Relaxed structures: SrMnTeO6

In SrMnTeO6, every Mn atom was replaced by Mo or Re. Each began in the structure of SrMnTeO6, and the atoms and the lattice relaxed within its symmetry.

SrMnTeO6 (P312), spin-polarized, relaxed in MS-PBEl (VASP):
{"group": "P312", "cell": {"a": 5.124, "c": 5.503}, "sites": [["Mn", "1d", "1/3", "2/3", 0.5], ["O", "6l", 0.005, 0.3825, 0.6965], ["Sr", "1a", 0, 0, 0], ["Te", "1f", "2/3", "1/3", 0.5]]}

SrMoTeO6 (P312), unstable to distortion according to a learned potential, relaxed in r2SCAN (our DFT code):
{"group": "P312", "cell": {"a": 5.404, "c": 5.264}, "sites": [["Mo", "1d", "1/3", "2/3", 0.5], ["O", "6l", 0.0213, 0.3834, 0.7057], ["Sr", "1a", 0, 0, 0], ["Te", "1f", "2/3", "1/3", 0.5]]}

SrMoTeO6 (P312), unstable to distortion according to a learned potential, relaxed in MS-PBEl (VASP):
{"group": "P312", "cell": {"a": 5.442, "c": 5.384}, "sites": [["Mo", "1d", "1/3", "2/3", 0.5], ["O", "6l", 0.0234, 0.3851, 0.7034], ["Sr", "1a", 0, 0, 0], ["Te", "1f", "2/3", "1/3", 0.5]]}

SrMoTeO6 (P312), unstable to distortion according to a learned potential, relaxed in HSE06 (our DFT code):
{"group": "P312", "cell": {"a": 5.387, "c": 5.295}, "sites": [["Mo", "1d", "1/3", "2/3", 0.5], ["O", "6l", 0.0241, 0.3846, 0.703], ["Sr", "1a", 0, 0, 0], ["Te", "1f", "2/3", "1/3", 0.5]]}

SrReTeO6 (P312), spin-polarized, unstable to distortion according to a learned potential, relaxed in r2SCAN (our DFT code):
{"group": "P312", "cell": {"a": 5.412, "c": 5.24}, "sites": [["O", "6l", 0.0212, 0.3811, 0.7038], ["Re", "1d", "1/3", "2/3", 0.5], ["Sr", "1a", 0, 0, 0], ["Te", "1f", "2/3", "1/3", 0.5]]}

SrReTeO6 (P312), spin-polarized, unstable to distortion according to a learned potential, relaxed in MS-PBEl (VASP):
{"group": "P312", "cell": {"a": 5.452, "c": 5.359}, "sites": [["O", "6l", 0.0222, 0.3821, 0.702], ["Re", "1d", "1/3", "2/3", 0.5], ["Sr", "1a", 0, 0, 0], ["Te", "1f", "2/3", "1/3", 0.5]]}

SrReTeO6 (P312), spin-polarized, unstable to distortion according to a learned potential, relaxed in HSE06 (our DFT code):
{"group": "P312", "cell": {"a": 5.389, "c": 5.275}, "sites": [["O", "6l", 0.021, 0.3801, 0.7002], ["Re", "1d", "1/3", "2/3", 0.5], ["Sr", "1a", 0, 0, 0], ["Te", "1f", "2/3", "1/3", 0.5]]}

SrMoTeO6 (P312), held on the lattice of SrMnTeO6, relaxed in PBEsol (our DFT code):
{"group": "P312", "cell": {"a": 5.078, "c": 5.386}, "sites": [["Mo", "1d", "1/3", "2/3", 0.5], ["O", "6l", 0.0156, 0.3689, 0.7061], ["Sr", "1a", 0, 0, 0], ["Te", "1f", "2/3", "1/3", 0.5]]}

SrMoTeO6 (P312), held on the lattice of SrMnTeO6, relaxed in r2SCAN (our DFT code):
{"group": "P312", "cell": {"a": 5.078, "c": 5.42}, "sites": [["Mo", "1d", "1/3", "2/3", 0.5], ["O", "6l", 0.0099, 0.3684, 0.7041], ["Sr", "1a", 0, 0, 0], ["Te", "1f", "2/3", "1/3", 0.5]]}

SrMoTeO6 (P312), held on the lattice of SrMnTeO6, relaxed in MS-PBEl (VASP):
{"group": "P312", "cell": {"a": 5.125, "c": 5.503}, "sites": [["Mo", "1d", "1/3", "2/3", 0.5], ["O", "6l", 0.0154, 0.3709, 0.7033], ["Sr", "1a", 0, 0, 0], ["Te", "1f", "2/3", "1/3", 0.5]]}

SrMoTeO6 (P312), held on the lattice of SrMnTeO6, relaxed in HSE06 (our DFT code):
{"group": "P312", "cell": {"a": 5.065, "c": 5.428}, "sites": [["Mo", "1d", "1/3", "2/3", 0.5], ["O", "6l", 0.0145, 0.3695, 0.7023], ["Sr", "1a", 0, 0, 0], ["Te", "1f", "2/3", "1/3", 0.5]]}
